Relaxed structures: Ca3SiO

In Ca3SiO, a fraction x of the Si atoms was replaced by Sn. Every composition used one cell of 20 atoms with 4 of these sites, and the atoms and the lattice relaxed.

Ca3SiO (Pnma), relaxed in r2SCAN (VASP):
{"group": "Pnma", "cell": {"a": 6.653, "b": 9.428, "c": 6.672}, "sites": [["Ca", "4c", 0.0026, 0.25, 0.9616], ["Ca", "8d", 0.2317, 0.0196, 0.2683], ["O", "4a", 0, 0, 0], ["Si", "4c", 0.0088, 0.75, 0.5012]]}

Ca3SiO (Pnma), relaxed in PBEsol (VASP):
{"group": "Pnma", "cell": {"a": 6.592, "b": 9.34, "c": 6.614}, "sites": [["Ca", "4c", 0.0024, 0.25, 0.9603], ["Ca", "8d", 0.2332, 0.0203, 0.2668], ["O", "4a", 0, 0, 0], ["Si", "4c", 0.0084, 0.75, 0.5014]]}

Ca12SnSi3O4 (Pm), relaxed in PBEsol (VASP):
{"group": "Pm", "cell": {"a": 6.631, "b": 9.398, "c": 6.632, "beta": 90.01}, "sites": [["Ca", "1a", 0.5025, 0, 0.5094], ["Ca", "1a", 0.9962, 0, 0.9937], ["Ca", "1b", 0.0038, 0.5, 0.0098], ["Ca", "1b", 0.496, 0.5, 0.4908], ["Ca", "2c", 0.2517, 0.2559, 0.7515], ["Ca", "2c", 0.2528, 0.2472, 0.2471], ["Ca", "2c", 0.7477, 0.2508, 0.2476], ["Ca", "2c", 0.7489, 0.2595, 0.7511], ["O", "2c", 0, 0.2516, 0], ["O", "2c", 0.5, 0.2516, 0.5], ["Si", "1a", 0.4996, 0, 0.0007], ["Si", "1b", 0.0001, 0.5, 0.5], ["Si", "1b", 0.4998, 0.5, 0.0007], ["Sn", "1a", 0.9999, 0, 0.5003]]}

Ca6SnSiO2 (started in I4/mmm), relaxed in PBEsol (VASP):
{"group": "Fm-3m", "cell": {"a": 9.445}, "sites": [["Ca", "24d", 0, 0.25, 0.25], ["O", "8c", 0.25, 0.25, 0.25], ["Si", "4a", 0, 0, 0], ["Sn", "4b", 0, 0, 0.5]]}

Ca12Sn3SiO4 (P4/mmm), relaxed in PBEsol (VASP):
{"group": "P4/mmm", "cell": {"a": 6.713, "c": 9.512}, "sites": [["Ca", "2e", 0, 0.5, 0.5], ["Ca", "2f", 0, 0.5, 0], ["Ca", "8r", 0.248, 0.248, 0.2467], ["O", "4i", 0, 0.5, 0.2483], ["Si", "1a", 0, 0, 0], ["Sn", "1b", 0, 0, 0.5], ["Sn", "1c", 0.5, 0.5, 0], ["Sn", "1d", 0.5, 0.5, 0.5]]}

Ca3SnO (P4/mmm), relaxed in r2SCAN (VASP):
{"group": "P4/mmm", "cell": {"a": 4.826, "c": 4.831}, "sites": [["Ca", "1b", 0, 0, 0.5], ["Ca", "2f", 0, 0.5, 0], ["O", "1a", 0, 0, 0], ["Sn", "1d", 0.5, 0.5, 0.5]]}

Ca3SnO (started in P4/mmm), relaxed in PBEsol (VASP):
{"group": "Pm-3m", "cell": {"a": 4.778}, "sites": [["Ca", "3d", 0, 0, 0.5], ["O", "1a", 0, 0, 0], ["Sn", "1b", 0.5, 0.5, 0.5]]}
